Crystal record: FeMn7C2 (P4/mmm)

FeMn7C2 was built from VMn7N2 (P4/mmm; itself made from Mn4N by substitution) by replacing N by C, then replacing V by Fe.

We optimised the atoms and lattice with plane-wave LDA, keeping the symmetry. We then ran r2SCAN on the result. For comparison we relaxed it with the machine-learned potential MACE-MPA-0.

Computing times, on virtual CPUs of a shared Intel Xeon (Granite Rapids) server
Method | k-points | One run
LDA | 6×6×9 | 89 s on 6 CPUs
r2SCAN | 6×6×9 | 2.8 min on 2 CPUs
MACE-MPA-0 | n/a | under 1 s on 1 CPU
One run is the wall time to compute the 10-atom cell from scratch, at fixed geometry with those k-points, plus any analysis of its bands, orbitals and charges, which differs between methods.

The density of states is a broadened average over interpolated bands, and can be 20% or more from the value at the Fermi level itself. The formation energy's elemental references include diamond-cubic C and antiferromagnetic fcc Mn. Bulk FeMn7C2 was computed with parallel spins. At its relaxed geometry under LDA, the lower of two antiparallel starts ends about 55 meV per magnetic atom higher, and no other order was tried.

Tetragonal, P4/mmm (No. 123), with a = 5.187 Å, c = 3.645 Å
C 1b (0, 0, 1/2), 1d (1/2, 1/2, 1/2)
Fe 1a (0, 0, 0)
Mn 2f (0, 1/2, 0), 4k (0.249, 0.249, 1/2), 1c (1/2, 1/2, 0)

Property | Method and value
Formation energy (eV/atom) | MACE-MPA-0 gives −0.002
Spin moment per atom (μB) | r2SCAN gives 1.98
Volume per atom (Å³) | MACE-MPA-0 gives 10.74
Bulk modulus (GPa) | MACE-MPA-0 gives 139
Density of states at E_F (states/eV per atom) | r2SCAN gives 0.82

At 0 K, MACE-MPA-0 finds it unstable, with imaginary vibration in a supercell of 80 atoms (down to 61i cm⁻¹).